Relaxed structures: PtAu

The outermost plane of Au on both faces of a (110) film of PtAu was replaced by Pd, Ag or Hg. The film has 12 atoms in its cell. They relaxed, at the in-plane lattice that an earlier step gave it.

A (110) film of PtAu, about 12 Å thick ({100} on the underlying cubic axes), relaxed in PBE (GPAW):
12
Lattice="4.1567 0 0 0 4.0266 0 0 0 23.0612" pbc="T T F"
Au 0 2.013 6.408
Pt 2.078 0 6.619
Au 0 0 8.51
Pt 2.078 2.013 8.509
Pt 2.078 0 10.523
Au 0 2.013 10.525
Au 0 0 12.536
Pt 2.078 2.013 12.539
Pt 2.078 0 14.553
Au 0 2.013 14.551
Pt 2.078 2.013 16.442
Au 0 0 16.653

A (110) film of PtAu, about 12 Å thick ({100} on the underlying cubic axes), with Pd for the outermost Au, relaxed in PBE (GPAW):
12
Lattice="4.1567 0 0 0 4.0266 0 0 0 23.2455" pbc="T T F"
Pd 0 2.013 6.642
Pt 2.078 0 6.752
Au 0 0 8.61
Pt 2.078 2.013 8.599
Pt 2.078 0 10.603
Au 0 2.013 10.621
Au 0 0 12.625
Pt 2.078 2.013 12.643
Pt 2.078 0 14.647
Au 0 2.013 14.636
Pt 2.078 2.013 16.493
Pd 0 0 16.603

A (110) film of PtAu, about 12 Å thick ({100} on the underlying cubic axes), with Ag for the outermost Au, relaxed in PBE (GPAW):
12
Lattice="4.1567 0 0 0 4.0266 0 0 0 23.2455" pbc="T T F"
Ag 0 2.013 6.493
Pt 2.078 0 6.759
Au 0 0 8.594
Pt 2.078 2.013 8.611
Pt 2.078 0 10.612
Au 0 2.013 10.618
Au 0 0 12.627
Pt 2.078 2.013 12.633
Pt 2.078 0 14.635
Au 0 2.013 14.651
Pt 2.078 2.013 16.486
Ag 0 0 16.752

A (110) film of PtAu, about 12 Å thick ({100} on the underlying cubic axes), with Hg for the outermost Au, relaxed in PBE (GPAW):
12
Lattice="4.1567 0 0 0 4.0266 0 0 0 23.2455" pbc="T T F"
Hg 0 2.013 6.254
Pt 2.078 0 6.709
Au 0 0 8.581
Pt 2.078 2.013 8.592
Pt 2.078 0 10.608
Au 0 2.013 10.618
Au 0 0 12.628
Pt 2.078 2.013 12.638
Pt 2.078 0 14.653
Au 0 2.013 14.665
Pt 2.078 2.013 16.537
Hg 0 0 16.991
